Relaxed structures: Si3GeSn2

Biaxial strain was applied to Si3GeSn2 in the (0001) plane. Positive strain is tensile. Indices refer to the conventional cell of the ordered crystal (P3m1). The atoms and the rest of the lattice relaxed, so that the only stress is the imposed one.

Si3GeSn2 (P3m1), -1% biaxial strain in the (0001) plane, relaxed in r2SCAN (VASP):
{"group": "P3m1", "cell": {"a": 4.06, "c": 20.701}, "sites": [["Ge", "1a", 0, 0, 0.329], ["Ge", "1a", 0, 0, 0.5156], ["Si", "1a", 0, 0, 0.6324], ["Si", "1a", 0, 0, 0.8622], ["Si", "1a", 0, 0, 0.9763], ["Si", "1c", "2/3", "1/3", 0.0102], ["Si", "1c", "2/3", "1/3", 0.3647], ["Si", "1c", "2/3", "1/3", 0.479], ["Sn", "1a", 0, 0, 0.2014], ["Sn", "1c", "2/3", "1/3", 0.1353], ["Sn", "1c", "2/3", "1/3", 0.6788], ["Sn", "1c", "2/3", "1/3", 0.8152]]}

Si3GeSn2 (P3m1), -1% biaxial strain in the (0001) plane, relaxed in PBEsol (GPAW):
{"group": "P3m1", "cell": {"a": 4.051, "c": 20.642}, "sites": [["Ge", "1a", 0, 0, 0.3288], ["Ge", "1a", 0, 0, 0.5155], ["Si", "1a", 0, 0, 0.6328], ["Si", "1a", 0, 0, 0.8622], ["Si", "1a", 0, 0, 0.9766], ["Si", "1c", "2/3", "1/3", 0.0098], ["Si", "1c", "2/3", "1/3", 0.3645], ["Si", "1c", "2/3", "1/3", 0.479], ["Sn", "1a", 0, 0, 0.2012], ["Sn", "1c", "2/3", "1/3", 0.1349], ["Sn", "1c", "2/3", "1/3", 0.6794], ["Sn", "1c", "2/3", "1/3", 0.8152]]}

Si3GeSn2 (P3m1), -2% biaxial strain in the (0001) plane, relaxed in r2SCAN (VASP):
{"group": "P3m1", "cell": {"a": 4.019, "c": 20.786}, "sites": [["Ge", "1a", 0, 0, 0.3287], ["Ge", "1a", 0, 0, 0.5159], ["Si", "1a", 0, 0, 0.632], ["Si", "1a", 0, 0, 0.8627], ["Si", "1a", 0, 0, 0.9761], ["Si", "1c", "2/3", "1/3", 0.0103], ["Si", "1c", "2/3", "1/3", 0.365], ["Si", "1c", "2/3", "1/3", 0.4787], ["Sn", "1a", 0, 0, 0.2018], ["Sn", "1c", "2/3", "1/3", 0.1347], ["Sn", "1c", "2/3", "1/3", 0.6792], ["Sn", "1c", "2/3", "1/3", 0.8149]]}

Si3GeSn2 (P3m1), -2% biaxial strain in the (0001) plane, relaxed in PBEsol (GPAW):
{"group": "P3m1", "cell": {"a": 4.01, "c": 20.742}, "sites": [["Ge", "1a", 0, 0, 0.3288], ["Ge", "1a", 0, 0, 0.5157], ["Si", "1a", 0, 0, 0.6322], ["Si", "1a", 0, 0, 0.8627], ["Si", "1a", 0, 0, 0.9764], ["Si", "1c", "2/3", "1/3", 0.0099], ["Si", "1c", "2/3", "1/3", 0.3649], ["Si", "1c", "2/3", "1/3", 0.4788], ["Sn", "1a", 0, 0, 0.2019], ["Sn", "1c", "2/3", "1/3", 0.1342], ["Sn", "1c", "2/3", "1/3", 0.6798], ["Sn", "1c", "2/3", "1/3", 0.8148]]}

Si3GeSn2 (P3m1), -3% biaxial strain in the (0001) plane, relaxed in r2SCAN (VASP):
{"group": "P3m1", "cell": {"a": 3.978, "c": 20.877}, "sites": [["Ge", "1a", 0, 0, 0.3284], ["Ge", "1a", 0, 0, 0.5161], ["Si", "1a", 0, 0, 0.6315], ["Si", "1a", 0, 0, 0.8632], ["Si", "1a", 0, 0, 0.9759], ["Si", "1c", "2/3", "1/3", 0.0104], ["Si", "1c", "2/3", "1/3", 0.3653], ["Si", "1c", "2/3", "1/3", 0.4785], ["Sn", "1a", 0, 0, 0.2022], ["Sn", "1c", "2/3", "1/3", 0.1342], ["Sn", "1c", "2/3", "1/3", 0.6797], ["Sn", "1c", "2/3", "1/3", 0.8145]]}

Si3GeSn2 (P3m1), -3% biaxial strain in the (0001) plane, relaxed in PBEsol (GPAW):
{"group": "P3m1", "cell": {"a": 3.969, "c": 20.87}, "sites": [["Ge", "1a", 0, 0, 0.3287], ["Ge", "1a", 0, 0, 0.5161], ["Si", "1a", 0, 0, 0.6317], ["Si", "1a", 0, 0, 0.8632], ["Si", "1a", 0, 0, 0.976], ["Si", "1c", "2/3", "1/3", 0.0097], ["Si", "1c", "2/3", "1/3", 0.3655], ["Si", "1c", "2/3", "1/3", 0.4786], ["Sn", "1a", 0, 0, 0.2026], ["Sn", "1c", "2/3", "1/3", 0.1332], ["Sn", "1c", "2/3", "1/3", 0.6803], ["Sn", "1c", "2/3", "1/3", 0.8143]]}

Si3GeSn2 (P3m1), -3% biaxial strain in the (0001) plane, other dimensions held, relaxed in r2SCAN (VASP):
{"group": "P3m1", "cell": {"a": 3.978, "c": 20.624}, "sites": [["Ge", "1a", 0, 0, 0.3287], ["Ge", "1a", 0, 0, 0.5158], ["Si", "1a", 0, 0, 0.6318], ["Si", "1a", 0, 0, 0.8629], ["Si", "1a", 0, 0, 0.9763], ["Si", "1c", "2/3", "1/3", 0.0102], ["Si", "1c", "2/3", "1/3", 0.3649], ["Si", "1c", "2/3", "1/3", 0.4787], ["Sn", "1a", 0, 0, 0.2021], ["Sn", "1c", "2/3", "1/3", 0.1343], ["Sn", "1c", "2/3", "1/3", 0.6795], ["Sn", "1c", "2/3", "1/3", 0.8146]]}

Si3GeSn2 (P3m1), -3% biaxial strain in the (0001) plane, other dimensions held, relaxed in PBEsol (GPAW):
{"group": "P3m1", "cell": {"a": 3.969, "c": 20.552}, "sites": [["Ge", "1a", 0, 0, 0.3289], ["Ge", "1a", 0, 0, 0.5156], ["Si", "1a", 0, 0, 0.632], ["Si", "1a", 0, 0, 0.863], ["Si", "1a", 0, 0, 0.9767], ["Si", "1c", "2/3", "1/3", 0.0096], ["Si", "1c", "2/3", "1/3", 0.3648], ["Si", "1c", "2/3", "1/3", 0.4787], ["Sn", "1a", 0, 0, 0.2023], ["Sn", "1c", "2/3", "1/3", 0.1337], ["Sn", "1c", "2/3", "1/3", 0.6801], ["Sn", "1c", "2/3", "1/3", 0.8146]]}
